Relaxed structures: InGaAlAs3

In InGaAlAs3, one In atom in 4 was replaced by Zn, Cd or Hg. All runs used one cell of 24 atoms, in which the atoms and the lattice relaxed.

Zn substituting for In in InGaAlAs3 (Pmm2), 1 in 4, relaxed in PBEsol (VASP):
24
Lattice="-4.0576 0.0011 -5.819 4.0576 0.0011 -5.819 0 -12.1689 0.0023" pbc="T T T"
Ga -0.004 -10.225 -11.617
As 0.006 -8.123 -10.346
As 0.127 -4.02 -10.241
As 0.001 -0.026 -10.134
In -2.029 -8.15 -8.721
In 2.029 -8.093 -8.691
Zn 2.029 -3.984 -8.723
Al 2.029 -0.061 -8.708
Al -2.029 -0.023 -8.725
As 2.029 -2.035 -7.252
As -2.029 -10.269 -7.2
As 2.029 -10.265 -7.213
As -2.029 -6.06 -7.183
As 2.029 -5.929 -7.248
As -2.029 -1.924 -7.192
Ga 0.004 -10.226 -5.798
Al 0.027 -6.022 -5.841
Al 4.031 -6.022 -5.841
Ga 0.025 -2.014 -5.819
Ga 4.032 -2.014 -5.819
As -0.006 -8.124 -4.527
As -0.127 -4.021 -4.422
As -0.001 -0.027 -4.315
In 2.029 -3.999 -2.971

Cd substituting for In in InGaAlAs3 (Pmm2), 1 in 4, spin-polarized, relaxed in PBEsol (VASP):
24
Lattice="-4.037 -0.0015 -5.8712 4.037 -0.0015 -5.8712 0 -12.3465 -0.0033" pbc="T T T"
Ga 0 -10.376 -11.713
As 0.024 -4.082 -10.463
As 0.013 -8.269 -10.436
As 0.008 -0.006 -10.215
In -2.019 -8.287 -8.796
In 2.019 -8.288 -8.765
Cd 2.019 -4.051 -8.767
Al -2.019 -0.006 -8.792
Al 2.019 -0.009 -8.769
As -2.019 -10.417 -7.274
As 2.019 -10.42 -7.264
As -2.019 -6.173 -7.268
As 2.019 -6.172 -7.287
As -2.019 -1.932 -7.269
As 2.019 -1.936 -7.283
Al 0.025 -6.175 -5.898
Al 4.012 -6.175 -5.898
Ga 0.024 -1.978 -5.866
Ga 4.013 -1.978 -5.866
Ga 0 -10.374 -5.842
As -0.013 -8.267 -4.565
As -0.024 -4.081 -4.592
As -0.008 -0.005 -4.344
In 2.019 -4.053 -2.939

Hg substituting for In in InGaAlAs3 (Pmm2), 1 in 4, relaxed in PBEsol (VASP):
24
Lattice="-4.0405 -0.002 -5.8708 4.0405 -0.002 -5.8708 0 -12.3542 -0.0042" pbc="T T T"
Ga -0.001 -10.382 -11.717
As 0.013 -4.088 -10.462
As 0.012 -8.277 -10.435
As 0.005 -0.005 -10.215
In -2.02 -8.297 -8.801
In 2.02 -8.296 -8.772
In -2.02 -4.059 -8.793
Hg 2.02 -4.046 -8.768
Al -2.02 -0.003 -8.789
Al 2.02 -0.006 -8.776
As -2.02 -10.424 -7.273
As 2.02 -10.428 -7.266
As -2.02 -6.184 -7.267
As 2.02 -6.179 -7.286
As -2.02 -1.931 -7.266
As 2.02 -1.929 -7.28
Al 0.022 -6.186 -5.898
Al 4.019 -6.186 -5.898
Ga 0.022 -1.978 -5.864
Ga 4.019 -1.978 -5.864
Ga 0.001 -10.38 -5.846
As -0.012 -8.275 -4.565
As -0.013 -4.086 -4.591
As -0.005 -0.003 -4.344
